Trigonal InCdBiCl6 from first principles

This crystal was built from TlCdSbCl6 (P312) by replacing Sb by Bi, then replacing Tl by In.

We optimised the atoms and lattice with plane-wave r2SCAN in our DFT code, keeping the symmetry. For comparison we relaxed it with the hybrid HSE06 (our DFT code), PBEsol (our DFT code) and r2SCAN+SOC (our DFT code).

Computing times, on virtual CPUs of a shared AMD EPYC server
Method | k-points | One run
r2SCAN (our DFT code) | 4×4×4 | 48 s on 1 CPU
PBEsol (our DFT code) | 4×4×4 | 25 s on 1 CPU
r2SCAN+SOC (our DFT code) | 4×4×4 | 75 s on 4 CPUs
DD-r2SCANH (VASP) | 3×3×2 | not given
HSE06 (our DFT code) | 3×3×3 | 94 s on 1 CPU
One run is the wall time to compute the 9-atom cell from scratch, at fixed geometry with those k-points, plus any analysis of its bands, orbitals and charges, which differs between methods. One run of DD-r2SCANH (VASP) leaves out the run for its permittivity. Semilocal runs correct the energies, forces and stresses of HSE06 (our DFT code) for a coarse k-mesh, and a single run's time leaves them out.

The HSE06 k-mesh is coarse, which can put its gap about 0.05 eV off.

data_InCdBiCl6
_symmetry_space_group_name_H-M 'P312'
_symmetry_Int_Tables_number 149
_cell_length_a 6.962
_cell_length_b 6.962
_cell_length_c 6.855
_cell_angle_alpha 90
_cell_angle_beta 90
_cell_angle_gamma 120
loop_
_atom_site_label
_atom_site_fract_x
_atom_site_fract_y
_atom_site_fract_z
Cl1 0.0091 0.3725 0.2768
Cd1 0.3333 0.6667 0.5
Bi1 0.6667 0.3333 0.5
In1 0 0 0

Cd has 6 Cl at 2.65 Å; In has 6 Cl at 3.19 Å; Bi has 6 Cl at 2.73 Å.

Property | Method and value
Band gap (eV) | r2SCAN gives 3.25, HSE06 gives 4.05, PBEsol gives 2.74, r2SCAN+SOC gives 2.13
Formation energy (eV/atom) | r2SCAN gives −1.192, HSE06 gives −1.085, PBEsol gives −1.030, r2SCAN+SOC gives −1.141
Volume per atom (Å³) | r2SCAN gives 31.98, HSE06 gives 33.09, PBEsol gives 30.92, r2SCAN+SOC gives 31.92
Mean static permittivity | r2SCAN gives 15.1, PBEsol gives 14.2
Bulk modulus (GPa) | HSE06 gives 15, PBEsol gives 17
Harmonic-mean electron mass (m_e) | r2SCAN gives 1.052, r2SCAN+SOC gives 1.359

In r2SCAN the gap is indirect; the valence edge is mainly In s and Cl p; the conduction edge is mainly Bi p and In p.

At 0 K, r2SCAN finds no imaginary vibration at the zone centre.